Computed properties of CoFeSe2 (P-4m2)

This crystal was built from MnFeSe2 (P-4m2; itself made from FeSe by substitution) by replacing Mn by Co.

We optimised the atoms and lattice with plane-wave rev-vdW-DF2 in VASP, keeping the symmetry.

Computing times, on virtual CPUs of a shared server
Method | k-points | One run
rev-vdW-DF2 (VASP) | 10×10×6 | 80 s on 2 CPUs
One run is the wall time to compute the 4-atom cell from scratch, at fixed geometry with those k-points, plus any analysis of its bands, orbitals and charges, which differs between methods.

The density of states is a broadened average over interpolated bands, and can be 20% or more from the value at the Fermi level itself. The properties listed below are for a state with no moment on Co or Fe. The Fermi velocity is from interpolated bands, which at times puts it 10 to 20% too low.

The crystal is tetragonal (P-4m2). Its primitive cell in POSCAR format:
CoFeSe2
1.0
-3.6461 0 0
0 -3.6461 0
0 0 5.3856
Co Fe Se
1 1 2
Direct
0 0 0
0.5 0.5 0
0.5 0 0.2594
0 0.5 0.7406

Formation energy (eV/atom): rev-vdW-DF2 gives −0.304
Volume per atom (Å³): rev-vdW-DF2 gives 17.90
Density of states at E_F (states/eV per atom): rev-vdW-DF2 gives 0.49
Mean Fermi velocity (10⁵ m/s): rev-vdW-DF2 gives 3.5

It has no band gap in rev-vdW-DF2, and the states at the Fermi level are mainly Fe d and Co d.